Crystal record: IrMnS4 (P21/c)

IrMnS4 was derived from RhMnS4 (P21/c; itself made from MnS2 by substitution) by replacing Rh by Ir.

Quantum ESPRESSO relaxed the cell in PBEsol, with GBRV 1.5 ultrasoft PBEsol pseudopotentials, cutoffs of 45 Ry for the orbitals and 360 Ry for the density, and Gaussian smearing of 0.1 eV. That geometry also served for SCAN (VASP). A copy was also relaxed with the machine-learned potential MACE-MPA-0.

Computing times, on virtual CPUs of a shared server
Method | k-points | One run
PBEsol (Quantum ESPRESSO) | 6×6×6 | 3.9 min on 8 CPUs
SCAN (VASP) | 6×6×6 | not given
MACE-MPA-0 | n/a | under 1 s on 1 CPU
One run is the wall time to compute the 12-atom cell from scratch, at fixed geometry with those k-points, plus any analysis of its bands, orbitals and charges, which differs between methods.

The density of states is a broadened average over interpolated bands, and can be 20% or more from the value at the Fermi level itself. The orbitals' densities at the program's own Fermi level add up to more than the PBEsol density of states. Two such values in three are over 10% too low, and some by half. The properties listed below are for a state with no moment on Mn. The formation energy's elemental references include antiferromagnetic fcc Mn and the S8 molecule.

{"space_group": "P21/c (No. 14)", "abc_angstrom": [5.491, 5.486, 5.489], "angles": [90, 90.36, 90], "sites": [["S", "4e", 0.3684, 0.8893, 0.1096], ["S", "4e", 0.1058, 0.3745, 0.1268], ["Mn", "2a", 0, 0, 0], ["Ir", "2d", 0.5, 0, 0.5]]}

Property | Method and value
Formation energy (eV/atom) | PBEsol gives −0.670, MACE-MPA-0 gives −0.446
Volume per atom (Å³) | PBEsol gives 13.78, MACE-MPA-0 gives 14.45
Bulk modulus (GPa) | MACE-MPA-0 gives 176
Density of states within 0.4 eV of E_F (states/eV per atom) | PBEsol gives 0.16, SCAN gives 0.11

It has no band gap in PBEsol, and the states at the Fermi level are mainly Mn d and S p. Local-orbital LDA in the program SIESTA disagrees on the formation energy, giving −0.876 eV/atom.

At 0 K, local-orbital LDA in the program SIESTA finds no imaginary vibration at the zone centre.